Relaxed structures: GeSi2C2Sn

Biaxial strain was applied to GeSi2C2Sn in the (100) plane. Positive strain is tensile. Indices refer to the conventional cell of the ordered crystal (Cm). The atoms and the rest of the lattice relaxed, so that the only stress is the imposed one.

GeSi2C2Sn (Cm), -1.5% biaxial strain in the (100) plane, relaxed in PBE (GPAW):
{"group": "Cm", "cell": {"a": 11.537, "b": 3.433, "c": 5.025, "beta": 113.93}, "sites": [["C", "2a", 0.325, 0, 0.2996], ["C", "2a", 0.4983, 0.5, 0.0471], ["Ge", "2a", 0.1807, 0.5, 0.6686], ["Si", "2a", 0.1666, 0, 0.3455], ["Si", "2a", 0.3526, 0.5, 0.1316], ["Sn", "2a", 0.4769, 0, 0.7577]]}

GeSi2C2Sn (Cm), -0.75% biaxial strain in the (100) plane, relaxed in PBE (GPAW):
{"group": "Cm", "cell": {"a": 11.521, "b": 3.459, "c": 5.063, "beta": 114.23}, "sites": [["C", "2a", 0.3251, 0, 0.2997], ["C", "2a", 0.4982, 0.5, 0.0462], ["Ge", "2a", 0.1805, 0.5, 0.6668], ["Si", "2a", 0.1669, 0, 0.3471], ["Si", "2a", 0.3523, 0.5, 0.1311], ["Sn", "2a", 0.477, 0, 0.759]]}

GeSi2C2Sn (Cm), +0.75% biaxial strain in the (100) plane, relaxed in PBE (GPAW):
{"group": "Cm", "cell": {"a": 11.497, "b": 3.511, "c": 5.14, "beta": 114.8}, "sites": [["C", "2a", 0.3252, 0, 0.3001], ["C", "2a", 0.4981, 0.5, 0.045], ["Ge", "2a", 0.1801, 0.5, 0.6635], ["Si", "2a", 0.1673, 0, 0.35], ["Si", "2a", 0.3518, 0.5, 0.1301], ["Sn", "2a", 0.4774, 0, 0.7613]]}

GeSi2C2Sn (Cm), +1.5% biaxial strain in the (100) plane, relaxed in PBE (GPAW):
{"group": "Cm", "cell": {"a": 11.49, "b": 3.537, "c": 5.178, "beta": 115.07}, "sites": [["C", "2a", 0.3252, 0, 0.3004], ["C", "2a", 0.4981, 0.5, 0.0446], ["Ge", "2a", 0.1799, 0.5, 0.6619], ["Si", "2a", 0.1676, 0, 0.3512], ["Si", "2a", 0.3516, 0.5, 0.1295], ["Sn", "2a", 0.4776, 0, 0.7624]]}

GeSi2C2Sn (Cm), +1.5% biaxial strain in the (100) plane, other dimensions held, relaxed in PBE (GPAW):
{"group": "Cm", "cell": {"a": 11.537, "b": 3.537, "c": 5.178, "beta": 114.84}, "sites": [["C", "2a", 0.3251, 0, 0.3005], ["C", "2a", 0.4982, 0.5, 0.0451], ["Ge", "2a", 0.18, 0.5, 0.6623], ["Si", "2a", 0.1674, 0, 0.3508], ["Si", "2a", 0.3517, 0.5, 0.1293], ["Sn", "2a", 0.4777, 0, 0.762]]}
